Relaxed structures: Y2Pt4NiGa3

In Y2Pt4NiGa3, one Pt atom in 12 (site 2 of 3) was replaced by Al or Au. All runs used one cell of 30 atoms, in which the atoms and the lattice relaxed.

Al substituting for Pt (site 2 of 3) in Y2Pt4NiGa3 (C222), 1 in 12, relaxed in r2SCAN:
{"group": "C222", "cell": {"a": 5.683, "b": 17.14, "c": 10.975}, "sites": [["Al", "2d", 0, 0, 0.5], ["Ga", "2b", 0, 0.5, 0], ["Ga", "4g", 0, 0.1727, 0], ["Ga", "4k", 0.25, 0.25, 0.6279], ["Ga", "8l", 0.2423, 0.4177, 0.3567], ["Ni", "2a", 0, 0, 0], ["Ni", "4g", 0, 0.3277, 0], ["Pt", "2c", 0, 0.5, 0.5], ["Pt", "4h", 0, 0.1592, 0.5], ["Pt", "4h", 0, 0.336, 0.5], ["Pt", "4k", 0.25, 0.25, 0.8512], ["Pt", "8l", 0.2486, 0.0858, 0.1343], ["Y", "4k", 0.25, 0.25, 0.2507], ["Y", "8l", 0.2486, 0.0841, 0.7612]]}

Al substituting for Pt (site 2 of 3) in Y2Pt4NiGa3 (C222), 1 in 12, relaxed in PBEsol:
{"group": "C222", "cell": {"a": 5.632, "b": 16.917, "c": 11.025}, "sites": [["Al", "2d", 0, 0, 0.5], ["Ga", "2b", 0, 0.5, 0], ["Ga", "4g", 0, 0.1722, 0], ["Ga", "4k", 0.25, 0.25, 0.6302], ["Ga", "8l", 0.2415, 0.4172, 0.3562], ["Ni", "2a", 0, 0, 0], ["Ni", "4g", 0, 0.3285, 0], ["Pt", "2c", 0, 0.5, 0.5], ["Pt", "4h", 0, 0.1596, 0.5], ["Pt", "4h", 0, 0.3354, 0.5], ["Pt", "4k", 0.25, 0.25, 0.8513], ["Pt", "8l", 0.2485, 0.0855, 0.1359], ["Y", "4k", 0.25, 0.25, 0.249], ["Y", "8l", 0.2488, 0.0841, 0.7622]]}

Al substituting for Pt (site 2 of 3) in Y2Pt4NiGa3 (C222), 1 in 12, relaxed in HSE06:
{"group": "C222", "cell": {"a": 5.669, "b": 17.04, "c": 11.082}, "sites": [["Al", "2d", 0, 0, 0.5], ["Ga", "2b", 0, 0.5, 0], ["Ga", "4g", 0, 0.1728, 0], ["Ga", "4k", 0.25, 0.25, 0.6279], ["Ga", "8l", 0.2407, 0.4172, 0.3565], ["Ni", "2a", 0, 0, 0], ["Ni", "4g", 0, 0.3274, 0], ["Pt", "2c", 0, 0.5, 0.5], ["Pt", "4h", 0, 0.1592, 0.5], ["Pt", "4h", 0, 0.3359, 0.5], ["Pt", "4k", 0.25, 0.25, 0.8494], ["Pt", "8l", 0.2481, 0.0857, 0.1359], ["Y", "4k", 0.25, 0.25, 0.25], ["Y", "8l", 0.2487, 0.0842, 0.7619]]}

Au substituting for Pt (site 2 of 3) in Y2Pt4NiGa3 (C222), 1 in 12, relaxed in r2SCAN:
{"group": "C222", "cell": {"a": 5.711, "b": 17.089, "c": 10.994}, "sites": [["Au", "2d", 0, 0, 0.5], ["Ga", "2b", 0, 0.5, 0], ["Ga", "4g", 0, 0.1676, 0], ["Ga", "4k", 0.25, 0.25, 0.6362], ["Ga", "8l", 0.2431, 0.4149, 0.3612], ["Ni", "2a", 0, 0, 0], ["Ni", "4g", 0, 0.3328, 0], ["Pt", "2c", 0, 0.5, 0.5], ["Pt", "4h", 0, 0.1661, 0.5], ["Pt", "4h", 0, 0.3331, 0.5], ["Pt", "4k", 0.25, 0.25, 0.859], ["Pt", "8l", 0.2492, 0.0834, 0.1391], ["Y", "4k", 0.25, 0.25, 0.2406], ["Y", "8l", 0.2495, 0.0838, 0.7614]]}

Au substituting for Pt (site 2 of 3) in Y2Pt4NiGa3 (C222), 1 in 12, relaxed in PBEsol:
{"group": "C222", "cell": {"a": 5.646, "b": 16.932, "c": 11.032}, "sites": [["Au", "2d", 0, 0, 0.5], ["Ga", "2b", 0, 0.5, 0], ["Ga", "4g", 0, 0.1675, 0], ["Ga", "4k", 0.25, 0.25, 0.6373], ["Ga", "8l", 0.2432, 0.4147, 0.3604], ["Ni", "2a", 0, 0, 0], ["Ni", "4g", 0, 0.3329, 0], ["Pt", "2c", 0, 0.5, 0.5], ["Pt", "4h", 0, 0.1662, 0.5], ["Pt", "4h", 0, 0.3329, 0.5], ["Pt", "4k", 0.25, 0.25, 0.8583], ["Pt", "8l", 0.2492, 0.0834, 0.1401], ["Y", "4k", 0.25, 0.25, 0.2389], ["Y", "8l", 0.2496, 0.0838, 0.7627]]}

Au substituting for Pt (site 2 of 3) in Y2Pt4NiGa3 (C222), 1 in 12, relaxed in HSE06:
{"group": "C222", "cell": {"a": 5.673, "b": 17.03, "c": 11.125}, "sites": [["Au", "2d", 0, 0, 0.5], ["Ga", "2b", 0, 0.5, 0], ["Ga", "4g", 0, 0.1679, 0], ["Ga", "4k", 0.25, 0.25, 0.6357], ["Ga", "8l", 0.2423, 0.4144, 0.3609], ["Ni", "2a", 0, 0, 0], ["Ni", "4g", 0, 0.3325, 0], ["Pt", "2c", 0, 0.5, 0.5], ["Pt", "4h", 0, 0.1659, 0.5], ["Pt", "4h", 0, 0.333, 0.5], ["Pt", "4k", 0.25, 0.25, 0.8566], ["Pt", "8l", 0.2489, 0.0834, 0.1409], ["Y", "4k", 0.25, 0.25, 0.2388], ["Y", "8l", 0.2496, 0.0839, 0.7636]]}
